Computed properties of LaNiCu2 (R3m)

LaNiCu2 was built from SrNiCu2 (R3m) by replacing Sr by La.

r2SCAN: meta-GGA DFT (our DFT code), gave the structure
PBEsol: plane-wave DFT (our DFT code), relaxed for itself

Computing times, on virtual CPUs of a shared Intel Xeon server
Method | k-points | One run
r2SCAN (our DFT code) | 11×11×11 | 83 s on 1 CPU
PBEsol (our DFT code) | 11×11×11 | 57 s on 1 CPU
SCAN (GPAW) | 11×11×11 | not given
TASK (VASP) | 11×11×11 | not given
HSE06 (our DFT code) | 9×9×9 | 80 s on 6 CPUs
HSE12s (our DFT code) | 9×9×9 | 90 s on 6 CPUs
One run is the wall time to compute the 4-atom cell from scratch, at fixed geometry with those k-points, plus any analysis of its bands, orbitals and charges, which differs between methods.

The properties listed below are for a state with no moment on Ni. The plasma energy is the unscreened one, from the bands' slopes on the Fermi surface, which was sampled on a fine grid of its own, and not on the k-mesh. It is not the plasmon's energy, which is shifted by transitions between bands. Among metals that have been measured, Drude fits to optical data mostly come within 10% of such values for simple and noble metals. They are up to about 40% lower for transition metals and their compounds, and lower still for strongly correlated ones. The mean over directions is a root mean square, and can be far from the value in any one direction: here the values in the basal plane and along c differ by a factor of up to 1.6. The resistivity is only the part that phonons cause in a perfect, ordered crystal, by the Boltzmann equation with harmonic phonons and no thermal expansion. In tests, half of 74 compounds measured 1.1 to 2 times r2SCAN's value, or 1.2 to 2.1 times PBEsol's, in part from their defects. A quarter measured more, carbides often several times as much, and a few about a third less than was computed. The mean over directions is the inverse of the mean conductivity, and is near a polycrystal's value.

Property | Method and value
Formation energy (eV/atom) | r2SCAN gives −0.186, PBEsol gives −0.177
Volume per atom (Å³) | r2SCAN gives 17.94, PBEsol gives 17.41
Resistivity from phonons at 300 K (mean over directions), in μΩ cm | r2SCAN gives 26.09, PBEsol gives 24.60
Drude plasma energy (mean over directions), in eV | r2SCAN gives 3.70, PBEsol gives 3.63

It has no band gap in r2SCAN. It has none in HSE06 or HSE12s either.

At 0 K, r2SCAN finds no imaginary vibration in a supercell of 256 atoms.

{"space_group": "R3m (No. 160, hexagonal axes)", "abc_angstrom": [4.151, 4.151, 14.426], "angles": [90, 90, 120], "sites": [["Ni", "3a", 0, 0, 0.804], ["Cu", "3a", 0, 0, 0.4947], ["Cu", "3a", 0, 0, 0.1976], ["La", "3a", 0, 0, 0.0011]]}